Hexagonal VReSe4 from first principles

VReSe4 was modelled from WReSe4 (P-6m2; itself made from WSe2 by substitution) by replacing W by V.

VASP relaxed the cell in PBE+D3(BJ), with PBE PAW potentials (V_sv, Se, Re), a 500 eV cutoff, Gaussian smearing of 0.1 eV. That geometry also served for r2SCAN+rVV10 (VASP) and LDA (GPAW).

Computing times, on virtual CPUs of a shared server
Method | k-points | One run
PBE+D3(BJ) (VASP) | 12×12×3 | not given
LDA (GPAW) | 12×12×3 | 2.7 min on 2 CPUs
r2SCAN+rVV10 (VASP) | 12×12×3 | not given
One run is the wall time to compute the 6-atom cell from scratch, at fixed geometry with those k-points, plus any analysis of its bands, orbitals and charges, which differs between methods.

A machine-learned potential finds that this structure, once disturbed, distorts and gains at least 26 meV per atom. The density of states is a broadened average over interpolated bands, and can be 20% or more from the value at the Fermi level itself. Bulk VReSe4 was computed with parallel spins. At its relaxed geometry under PBE+D3(BJ), the lower of two antiparallel starts ends within 15 meV per magnetic atom, so the true order is left open.

data_VReSe4
_symmetry_space_group_name_H-M 'P-6m2'
_symmetry_Int_Tables_number 187
_cell_length_a 3.296
_cell_length_b 3.296
_cell_length_c 12.117
_cell_angle_alpha 90
_cell_angle_beta 90
_cell_angle_gamma 120
loop_
_atom_site_label
_atom_site_fract_x
_atom_site_fract_y
_atom_site_fract_z
Se1 0.3333 0.6667 0.3638
Se2 0.6667 0.3333 0.1301
V1 0.3333 0.6667 0
Re1 0.6667 0.3333 0.5

Method | Formation energy (eV/atom) | Spin moment per atom (μB) | Volume per atom (Å³) | Density of states at E_F (states/eV per atom)
PBE+D3(BJ) | −0.418 | 0.14 | 19.00 | 0.78
r2SCAN+rVV10 | n/a | 0.24 | n/a | 0.53
LDA | n/a | 0.00 | n/a | 0.87

It has no band gap in PBE+D3(BJ), and the states at the Fermi level are mainly Re d and V d. Local-orbital PBE in the program CP2K has no result, as it didn't converge within the allowed steps.